Computed properties of Ni3Ge2 (R-3m)

The starting structure is a calculated one from the Open Quantum Materials Database.

Structure relaxed by r2SCAN in our DFT code. Also run on that structure: the hybrid HSE06 (our DFT code). Relaxed separately: PBEsol (our DFT code) and the machine-learned potential SevenNet-l3i5.

Computing times, on virtual CPUs of a shared AMD EPYC server
Method | k-points | One run
r2SCAN (our DFT code) | 8×8×8 | 86 s on 1 CPU
r2SCAN (VASP) | 8×8×8 | not given
PBEsol (our DFT code) | 8×8×8 | 55 s on 1 CPU
r2SCAN+rVV10 (our DFT code) | 8×8×8 | 45 s on 1 CPU
HSE06 (our DFT code) | 8×8×8 | 71 s on 12 CPUs
HISS (our DFT code) | 8×8×8 | 59 s on 12 CPUs
SevenNet-l3i5 | n/a | under 1 s on 1 CPU
PBEsol+DMFT (w2dynamics) | 8×8×8 | not given
One run is the wall time to compute the 10-atom cell from scratch, at fixed geometry with those k-points, plus any analysis of its bands, orbitals and charges, which differs between methods. DMFT's k-points and times are for primitive cells, which can have fewer atoms, and one run covers its bands and all the iterations of its loop.

The properties listed below are for a state with no moment on Ni. HSE06 tends to make a metal's bands too wide and its moments too large, so a GGA is often nearer to measurement. The density of states is a broadened average over interpolated bands, and can be 20% or more from the value at the Fermi level itself.

Property | Method and value
Formation energy (eV/atom) | r2SCAN gives −0.264, PBEsol gives −0.357, SevenNet-l3i5 gives −0.328
Volume per atom (Å³) | r2SCAN gives 12.95, PBEsol gives 12.83, SevenNet-l3i5 gives 13.20
Bulk modulus (GPa) | PBEsol gives 165, SevenNet-l3i5 gives 141
Density of states at E_F (states/eV per atom) | r2SCAN gives 0.57, HSE06 gives 0.41, PBEsol gives 0.58
Shear modulus (GPa) | PBEsol gives 74, SevenNet-l3i5 gives 52
Debye temperature from elasticity (K) | PBEsol gives 425, SevenNet-l3i5 gives 360
Highest phonon at Γ (cm⁻¹) | PBEsol gives 356, SevenNet-l3i5 gives 333

It has no band gap in r2SCAN, and the states at the Fermi level are mainly Ni d. It has none in HSE06 or HISS either. Dynamical mean-field theory (PBEsol+DMFT in w2dynamics; U = 8.5 eV and J = 0.93 eV on Ni d) describes the paramagnet at 600 K. Such results depend on U and J. The paramagnet is a Fermi liquid. It has a mass enhancement of 1.3 and no large unscreened d moment.

At 0 K, PBEsol finds no imaginary vibration at the zone centre.

Trigonal, R-3m (No. 166, hexagonal axes), with a = 4.937 Å, c = 18.411 Å
Ni 18h (0.0049, 0.5024, 0.1045)
Ge 6c (0, 0, 0.1205), 6c (0, 0, 0.3311)